Relaxed structures: CaV2O6

The amount of Mo in CaV2O6 was varied, by putting it in place of one V atom in cells of 27 and 18 atoms. In each cell the atoms and the lattice relaxed.

CaV2O6 (C2/m), relaxed in PBE (GPAW):
{"group": "C2/m", "cell": {"a": 10.814, "b": 3.666, "c": 7.252, "beta": 100.68}, "sites": [["Ca", "2a", 0, 0, 0], ["O", "4i", 0.1186, 0.5, 0.1478], ["O", "4i", 0.1263, 0, 0.769], ["O", "4i", 0.2363, 0, 0.3967], ["V", "4i", 0.2465, 0.5, 0.3224]]}

Mo substituting for V in CaV2O6 (C2/m), 16.7% Mo, spin-polarized, relaxed in PBE (GPAW):
27
Lattice="1.6049 0 -7.0652 5.456 -5.5531 0.1997 -5.456 -5.5531 -0.1997" pbc="T T T"
Ca 1.645 -7.421 -7.042
Ca 1.645 -3.686 -7.042
Ca 7.01 -5.553 -6.847
O 2.663 -9.277 -5.974
O 2.653 -5.553 -5.961
O 2.663 -1.829 -5.974
O -0.149 -7.437 -5.51
O -0.149 -3.669 -5.51
O 5.293 -5.553 -5.285
V -1.67 -7.446 -4.906
V -1.67 -3.66 -4.906
V 3.769 -5.553 -4.687
O -1.852 -5.553 -4.37
O 3.547 -7.396 -4.171
O 3.547 -3.71 -4.171
O -1.968 -7.415 -2.91
O -1.968 -3.692 -2.91
O 3.524 -5.553 -2.689
Mo -2.203 -5.553 -2.386
V 3.292 -7.369 -2.157
V 3.292 -3.737 -2.157
O -3.834 -5.553 -1.834
O 1.761 -7.386 -1.566
O 1.761 -3.72 -1.566
O -1.033 -9.239 -1.091
O -1.007 -5.553 -1.062
O -1.033 -1.867 -1.091

Mo substituting for V in CaV2O6 (C2/m), 25% Mo, spin-polarized, relaxed in PBE (GPAW):
18
Lattice="5.4867 1.8665 0.1981 -0.0014 7.4718 -0.0179 -1.6095 3.7196 7.0224" pbc="T T T"
Ca 0.05 7.462 0.012
Ca 5.464 5.61 0.245
O 1.055 1.889 1.083
O 1.038 5.584 1.089
O 3.695 5.597 1.737
O 3.726 9.358 1.722
V 2.174 5.612 2.346
V 2.199 9.421 2.32
O 1.974 7.474 2.844
O 1.992 3.752 2.882
O 1.884 5.57 4.345
O 1.907 9.31 4.315
Mo 1.658 7.425 4.831
V 1.717 3.676 4.884
O 0.034 7.462 5.403
O 0.185 3.697 5.483
O 2.866 7.445 6.144
O 2.871 11.192 6.108
